Crystal record: PdCu5P (P4/mmm)

This crystal was built from AgCu5P (P4/mmm) by replacing Ag by Pd.

Structure relaxed by r2SCAN in the program VASP. Relaxed separately: PBEsol (GPAW), the machine-learned potential PET-OMat-S and revTPSS (VASP).

Computing times, on virtual CPUs of a shared Intel Xeon server
Method | k-points | One run
r2SCAN (VASP) | 9×9×6 | not given
PBEsol (GPAW) | 9×9×6 | 2.1 min on 2 CPUs
revTPSS (VASP) | 9×9×6 | not given
PET-OMat-S | n/a | under 1 s on 1 CPU
One run is the wall time to compute the 7-atom cell from scratch, at fixed geometry with those k-points, plus any analysis of its bands, orbitals and charges, which differs between methods.

The formation energy's elemental references include orthorhombic P. Optical values are for the mean permittivity over polarisations, from direct transitions, broadened by 0.1 eV or more, and lack excitons, local fields and phonons. They have a k-mesh of their own (22×22×16), which can leave them a few per cent off. Free electrons have Gaussian fillings of 0.2 eV here, and an assumed damping of 0.1 eV. In tests on known metals, the reflectance of orange or red light was typically 5 points off, but up to 30 in coloured ones such as copper and gold. In tests on known crystals, the index and extinction at 193 nm were typically 0.1 off, and at times 0.6. The density of states is a broadened average over interpolated bands, and can be 20% or more from the value at the Fermi level itself.

The crystal is tetragonal (P4/mmm). Its primitive cell in POSCAR format:
PdCu5P
1.0
0 0 3.8049
-3.8049 0 0
0 -6.2345 0
P Cu Pd
1 5 1
Direct
0 0 0.5
0 0 0
0 0.5 0.2865
0 0.5 0.7135
0.5 0 0.2865
0.5 0 0.7135
0.5 0.5 0

At 0 K, PET-OMat-S finds no imaginary vibration in a supercell of 56 atoms.

Property | Method and value
Formation energy (eV/atom) | r2SCAN gives −0.052, PBEsol gives −0.048, PET-OMat-S gives −0.056, revTPSS gives −0.011
Volume per atom (Å³) | r2SCAN gives 12.89, PBEsol gives 12.78, PET-OMat-S gives 13.23, revTPSS gives 12.60
Reflectance at 589 nm (%) | r2SCAN gives 63.9, PBEsol gives 66.4
Refractive index at 589 nm | r2SCAN gives 2.18, PBEsol gives 1.87
Extinction coefficient at 193 nm | r2SCAN gives 1.56, PBEsol gives 1.69
Bulk modulus (GPa) | PET-OMat-S gives 132
Density of states at E_F (states/eV per atom) | r2SCAN gives 0.39, PBEsol gives 0.43, revTPSS gives 0.42

It has no band gap in r2SCAN.